LaGeNO2 (I212121)

LaGeNO2 was built from LaTiNO2 (I212121) by replacing Ti by Ge.

The geometry is from r2SCAN (VASP, 520 eV cutoff) under symmetry constraints. Single-point runs followed with the hybrid HSE06 (VASP). Values from PBEsol (Quantum ESPRESSO) follow a separate relaxation.

Computing times, on virtual CPUs of a shared Intel Xeon server
Method | k-points | One run
r2SCAN (VASP) | 6×6×6 | not given
PBEsol (Quantum ESPRESSO) | 6×6×6 | 2.3 min on 4 CPUs
SCAN (VASP) | 6×6×6 | not given
HSE06 (VASP) | 3×3×3 | not given
One run is the wall time to compute the 10-atom cell from scratch, at fixed geometry with those k-points, plus any analysis of its bands, orbitals and charges, which differs between methods.

A machine-learned potential finds that this structure, once disturbed, distorts and gains at least 22 meV per atom.

The crystal is orthorhombic (I212121). Its primitive cell in POSCAR format:
LaGeNO2
1.0
-2.7417 2.7606 3.8388
2.7417 -2.7606 3.8388
2.7417 2.7606 -3.8388
N O Ge La
2 4 2 2
Direct
0.9635 0.7135 0.25
0.5365 0.7865 0.75
0.4457 0.75 0.1957
0.0543 0.25 0.3043
0.9763 0.2263 0.75
0.5237 0.2737 0.25
0.25 0.5245 0.2745
0.75 0.9755 0.2255
0.9957 0.75 0.7457
0.5043 0.25 0.7543

Ge has 2 N at 1.87 and 4 O at 1.95 to 2.05 Å.

At 0 K, the machine-learned potential SevenNet-l3i5 finds it unstable, with imaginary vibration at the zone centre (down to 194i cm⁻¹).

Property | r2SCAN | HSE06 | PBEsol
Band gap (eV) | 0.43 | 1.11 | 0.16
Formation energy (eV/atom) | −2.058 | n/a | −1.927
Volume per atom (Å³) | 11.62 | n/a | 11.55
Harmonic-mean electron mass (m_e) | 0.347 | n/a | n/a
Harmonic-mean hole mass (m_e) | 1.27 | n/a | n/a

In r2SCAN the gap is nearly direct; the valence edge is mainly N p.